Relaxed structures: In3GaSe4

In In3GaSe4 at 0.5 GPa, every Se atom was replaced by P or S. Each began in the structure of In3GaSe4, and the atoms and the lattice relaxed at 0.5 GPa within its symmetry.

In3GaSe4 (I422), at 0.5 GPa, relaxed in r2SCAN (VASP):
{"group": "I422", "cell": {"a": 7.949, "c": 6.772}, "sites": [["Ga", "2b", 0, 0, 0.5], ["In", "2a", 0, 0, 0], ["In", "4c", 0, 0.5, 0], ["Se", "8j", 0.1775, 0.3225, 0.25]]}

In3GaSe4 (I422), at 0.5 GPa, relaxed in PBE (VASP):
{"group": "I422", "cell": {"a": 7.997, "c": 6.815}, "sites": [["Ga", "2b", 0, 0, 0.5], ["In", "2a", 0, 0, 0], ["In", "4c", 0, 0.5, 0], ["Se", "8j", 0.1787, 0.3213, 0.25]]}

In3GaP4 (I422), at 0.5 GPa, relaxed in r2SCAN (VASP):
{"group": "I422", "cell": {"a": 6.868, "c": 6.83}, "sites": [["Ga", "2b", 0, 0, 0.5], ["In", "2a", 0, 0, 0], ["In", "4c", 0, 0.5, 0], ["P", "8j", 0.2025, 0.2975, 0.25]]}

In3GaP4 (I422), at 0.5 GPa, relaxed in PBE (VASP):
{"group": "I422", "cell": {"a": 6.861, "c": 6.918}, "sites": [["Ga", "2b", 0, 0, 0.5], ["In", "2a", 0, 0, 0], ["In", "4c", 0, 0.5, 0], ["P", "8j", 0.2055, 0.2945, 0.25]]}

In3GaS4 (I422), at 0.5 GPa, relaxed in r2SCAN (VASP):
{"group": "I422", "cell": {"a": 7.676, "c": 6.558}, "sites": [["Ga", "2b", 0, 0, 0.5], ["In", "2a", 0, 0, 0], ["In", "4c", 0, 0.5, 0], ["S", "8j", 0.1726, 0.3274, 0.25]]}

In3GaS4 (I422), at 0.5 GPa, relaxed in PBE (VASP):
{"group": "I422", "cell": {"a": 7.735, "c": 6.609}, "sites": [["Ga", "2b", 0, 0, 0.5], ["In", "2a", 0, 0, 0], ["In", "4c", 0, 0.5, 0], ["S", "8j", 0.1727, 0.3273, 0.25]]}
